Relaxed structures: TaTi3P4

Hydrostatic pressure was applied to TaTi3P4. The atoms and the lattice relaxed at each pressure.

TaTi3P4 (C2), at 4 GPa, relaxed in r2SCAN (VASP):
{"group": "C2", "cell": {"a": 4.645, "b": 11.293, "c": 4.644, "beta": 90.27}, "sites": [["P", "2a", 0, 0.4151, 0], ["P", "2b", 0, 0.9145, 0.5], ["P", "4c", 0.2439, 0.1677, 0.7455], ["Ta", "2a", 0, 0.0024, 0], ["Ti", "2b", 0, 0.5046, 0.5], ["Ti", "4c", 0.2437, 0.7504, 0.7572]]}

TaTi3P4 (C2), at 4 GPa, relaxed in PBEsol (VASP):
{"group": "C2", "cell": {"a": 4.61, "b": 11.146, "c": 4.609, "beta": 90.1}, "sites": [["P", "2a", 0, 0.4147, 0], ["P", "2b", 0, 0.9143, 0.5], ["P", "4c", 0.2452, 0.1687, 0.7447], ["Ta", "2a", 0, 0.0022, 0], ["Ti", "2b", 0, 0.5032, 0.5], ["Ti", "4c", 0.2455, 0.7505, 0.7557]]}

TaTi3P4 (C2), at 8 GPa, relaxed in r2SCAN (VASP):
{"group": "C2", "cell": {"a": 4.616, "b": 11.187, "c": 4.614, "beta": 90.25}, "sites": [["P", "2a", 0, 0.415, 0], ["P", "2b", 0, 0.9144, 0.5], ["P", "4c", 0.244, 0.1681, 0.7446], ["Ta", "2a", 0, 0.0024, 0], ["Ti", "2b", 0, 0.5042, 0.5], ["Ti", "4c", 0.2437, 0.7503, 0.7573]]}

TaTi3P4 (C2), at 8 GPa, relaxed in PBEsol (VASP):
{"group": "C2", "cell": {"a": 4.582, "b": 11.045, "c": 4.58, "beta": 90.11}, "sites": [["P", "2a", 0, 0.4147, 0], ["P", "2b", 0, 0.9141, 0.5], ["P", "4c", 0.2456, 0.1691, 0.7441], ["Ta", "2a", 0, 0.0022, 0], ["Ti", "2b", 0, 0.5029, 0.5], ["Ti", "4c", 0.2457, 0.7503, 0.7559]]}

TaTi3P4 (C2), at 12 GPa, relaxed in r2SCAN (VASP):
{"group": "C2", "cell": {"a": 4.59, "b": 11.089, "c": 4.588, "beta": 90.22}, "sites": [["P", "2a", 0, 0.4149, 0], ["P", "2b", 0, 0.9143, 0.5], ["P", "4c", 0.244, 0.1685, 0.7438], ["Ta", "2a", 0, 0.0023, 0], ["Ti", "2b", 0, 0.5038, 0.5], ["Ti", "4c", 0.2437, 0.7502, 0.7574]]}

TaTi3P4 (C2), at 12 GPa, relaxed in PBEsol (VASP):
{"group": "C2", "cell": {"a": 4.557, "b": 10.948, "c": 4.555, "beta": 90.12}, "sites": [["P", "2a", 0, 0.4146, 0], ["P", "2b", 0, 0.914, 0.5], ["P", "4c", 0.2457, 0.1695, 0.7433], ["Ta", "2a", 0, 0.0021, 0], ["Ti", "2b", 0, 0.5026, 0.5], ["Ti", "4c", 0.2457, 0.7502, 0.7562]]}

TaTi3P4 (C2), at 16 GPa, relaxed in r2SCAN (VASP):
{"group": "C2", "cell": {"a": 4.565, "b": 10.997, "c": 4.563, "beta": 90.2}, "sites": [["P", "2a", 0, 0.4148, 0], ["P", "2b", 0, 0.9143, 0.5], ["P", "4c", 0.2438, 0.1689, 0.7429], ["Ta", "2a", 0, 0.0022, 0], ["Ti", "2b", 0, 0.5035, 0.5], ["Ti", "4c", 0.2435, 0.7501, 0.7577]]}

TaTi3P4 (C2), at 16 GPa, relaxed in PBEsol (VASP):
{"group": "C2", "cell": {"a": 4.533, "b": 10.86, "c": 4.532, "beta": 90.08}, "sites": [["P", "2a", 0, 0.4145, 0], ["P", "2b", 0, 0.9139, 0.5], ["P", "4c", 0.2449, 0.17, 0.7418], ["Ta", "2a", 0, 0.002, 0], ["Ti", "2b", 0, 0.5023, 0.5], ["Ti", "4c", 0.245, 0.75, 0.757]]}
